Relaxed structures: ZnInAlO4

One point defect at a time was put into ZnInAlO4: O vacancy (next to 1 Al, 1 In and 1 Zn); In-on-Zn antisite. The perfect cell has 28 atoms. Its lattice was held, and the atoms relaxed.

ZnInAlO4 (Cmcm), relaxed in r2SCAN:
{"group": "Cmcm", "cell": {"a": 5.768, "b": 8.794, "c": 6.349}, "sites": [["Al", "4c", 0, 0.3506, 0.75], ["In", "4a", 0, 0, 0], ["O", "8f", 0, 0.2409, 0.5213], ["O", "8g", 0.2356, 0.4857, 0.75], ["Zn", "4c", 0, 0.3353, 0.25]]}

ZnInAlO4 (Cmcm), relaxed in PBEsol:
{"group": "Cmcm", "cell": {"a": 5.763, "b": 8.812, "c": 6.349}, "sites": [["Al", "4c", 0, 0.35, 0.75], ["In", "4a", 0, 0, 0], ["O", "8f", 0, 0.2404, 0.52], ["O", "8g", 0.2355, 0.4865, 0.75], ["Zn", "4c", 0, 0.3355, 0.25]]}

ZnInAlO4 (Cmcm), relaxed in r2SCAN+D3(BJ):
{"group": "Cmcm", "cell": {"a": 5.749, "b": 8.776, "c": 6.333}, "sites": [["Al", "4c", 0, 0.3506, 0.75], ["In", "4a", 0, 0, 0], ["O", "8f", 0, 0.2408, 0.5212], ["O", "8g", 0.2356, 0.4858, 0.75], ["Zn", "4c", 0, 0.3352, 0.25]]}

A neutral O vacancy (next to 1 Al, 1 In and 1 Zn) in ZnInAlO4 (Cmcm), 28-atom cell, relaxed in r2SCAN:
27
Lattice="-5.7679 0 0 -2.884 -4.3972 6.3488 -2.884 4.3972 6.3488" pbc="T T T"
O -4.242 -0.142 1.557
O -1.526 -0.142 1.557
O -5.768 2.147 3.125
In -5.768 0.013 3.171
O -5.768 -2.113 3.308
O -2.884 2.26 3.272
O -7.306 0.107 4.74
O -4.23 0.107 4.74
Al -2.884 1.302 4.726
Al -5.768 -3.081 4.764
Zn -2.884 -1.472 4.758
Zn -5.768 2.857 4.994
O -5.768 -2.055 6.184
O -2.884 2.259 6.199
In -2.884 -4.388 6.335
In -5.768 0.126 6.334
O -8.652 -2.273 6.516
Zn -5.768 -2.927 7.878
O -7.292 -0.115 7.938
O -4.243 -0.115 7.938
Zn -8.652 1.445 7.947
Al -5.768 3.076 7.877
Al -8.652 -1.316 7.984
O -5.768 2.109 9.334
In -5.768 -0.02 9.523
O -10.007 0.117 11.122
O -7.296 0.117 11.122

A neutral O vacancy (next to 1 Al, 1 In and 1 Zn) in ZnInAlO4 (Cmcm), 28-atom cell, relaxed in PBEsol:
27
Lattice="-5.7633 0 0 -2.8817 -4.4059 6.349 -2.8817 4.4059 6.349" pbc="T T T"
O -4.238 -0.138 1.557
O -1.526 -0.138 1.557
O -5.763 2.145 3.13
In -5.763 0.012 3.171
O -5.763 -2.114 3.304
O -7.299 0.104 4.741
O -4.227 0.104 4.741
Al -2.882 1.314 4.726
Al -5.763 -3.082 4.768
Zn -2.882 -1.471 4.756
Zn -5.763 2.866 4.986
O -5.763 -2.054 6.194
O -2.882 2.269 6.208
In -2.882 -4.396 6.336
In -5.763 0.128 6.335
O -8.645 -2.28 6.505
Zn -5.763 -2.94 7.878
O -7.287 -0.106 7.938
O -4.24 -0.106 7.938
Zn -8.645 1.448 7.948
Al -5.763 3.069 7.87
Al -8.645 -1.323 7.982
O -5.763 2.11 9.345
In -5.763 -0.019 9.523
O -5.763 -2.136 9.611
O -9.997 0.105 11.124
O -7.293 0.105 11.124

A neutral O vacancy (next to 1 Al, 1 In and 1 Zn) in ZnInAlO4 (Cmcm), 28-atom cell, relaxed in r2SCAN+D3(BJ):
27
Lattice="-5.7491 0 0 -2.8745 -4.3881 6.3331 -2.8745 4.3881 6.3331" pbc="T T T"
O -4.228 -0.141 1.553
O -1.521 -0.141 1.553
O -5.749 2.145 3.124
In -5.749 0.014 3.163
O -5.749 -2.108 3.298
O -2.875 2.255 3.259
Zn -2.875 -1.472 4.747
O -7.281 0.105 4.729
O -4.217 0.105 4.729
Al -2.875 1.299 4.711
Al -5.749 -3.074 4.751
Zn -5.749 2.849 4.993
O -5.749 -2.046 6.166
O -2.875 2.254 6.181
In -2.875 -4.379 6.319
In -5.749 0.132 6.319
O -8.624 -2.269 6.503
Zn -5.749 -2.921 7.854
O -7.268 -0.112 7.918
O -4.23 -0.112 7.918
Zn -8.624 1.443 7.926
Al -5.749 3.065 7.852
Al -8.624 -1.312 7.968
O -5.749 2.104 9.311
In -5.749 -0.021 9.5
O -9.974 0.114 11.095
O -7.273 0.114 11.095

A neutral In-on-Zn antisite in ZnInAlO4 (Cmcm), 28-atom cell, relaxed in r2SCAN:
{"group": "Imm2", "cell": {"a": 5.768, "b": 12.698, "c": 8.794}, "sites": [["Al", "2a", 0, 0, 0.6538], ["Al", "2b", 0, 0.5, 0.6495], ["Al", "4d", 0, 0.2555, 0.3522], ["In", "2a", 0, 0, 0.327], ["In", "4d", 0, 0.1264, 0.9937], ["In", "4d", 0, 0.3736, 0.0037], ["O", "4c", 0.2365, 0, 0.5188], ["O", "4c", 0.2385, 0.5, 0.5181], ["O", "4d", 0, 0.116, 0.7568], ["O", "4d", 0, 0.1473, 0.2318], ["O", "4d", 0, 0.3681, 0.2427], ["O", "4d", 0, 0.3873, 0.7623], ["O", "8e", 0.2344, 0.2499, 0.4852], ["Zn", "2b", 0, 0.5, 0.3402], ["Zn", "4d", 0, 0.2524, 0.664]]}

A neutral In-on-Zn antisite in ZnInAlO4 (Cmcm), 28-atom cell, relaxed in PBEsol:
{"group": "Imm2", "cell": {"a": 5.763, "b": 12.698, "c": 8.812}, "sites": [["Al", "2a", 0, 0, 0.6544], ["Al", "2b", 0, 0.5, 0.6499], ["Al", "4d", 0, 0.2556, 0.3518], ["In", "2a", 0, 0, 0.3273], ["In", "4d", 0, 0.1264, 0.9935], ["In", "4d", 0, 0.3736, 0.0036], ["O", "4c", 0.2366, 0, 0.518], ["O", "4c", 0.2388, 0.5, 0.5173], ["O", "4d", 0, 0.1168, 0.757], ["O", "4d", 0, 0.1465, 0.2316], ["O", "4d", 0, 0.3687, 0.2421], ["O", "4d", 0, 0.3868, 0.7628], ["O", "8e", 0.2345, 0.2499, 0.4862], ["Zn", "2b", 0, 0.5, 0.3405], ["Zn", "4d", 0, 0.2526, 0.6638]]}

A neutral In-on-Zn antisite in ZnInAlO4 (Cmcm), 28-atom cell, relaxed in r2SCAN+D3(BJ):
{"group": "Imm2", "cell": {"a": 5.749, "b": 12.666, "c": 8.776}, "sites": [["Al", "2a", 0, 0, 0.6537], ["Al", "2b", 0, 0.5, 0.6496], ["Al", "4d", 0, 0.2555, 0.3522], ["In", "2a", 0, 0, 0.3267], ["In", "4d", 0, 0.1264, 0.9936], ["In", "4d", 0, 0.3737, 0.0038], ["O", "4c", 0.2367, 0, 0.5188], ["O", "4c", 0.2386, 0.5, 0.518], ["O", "4d", 0, 0.1161, 0.7568], ["O", "4d", 0, 0.1475, 0.2315], ["O", "4d", 0, 0.3682, 0.2427], ["O", "4d", 0, 0.3873, 0.7625], ["O", "8e", 0.2345, 0.2499, 0.4854], ["Zn", "2b", 0, 0.5, 0.3403], ["Zn", "4d", 0, 0.2525, 0.6641]]}
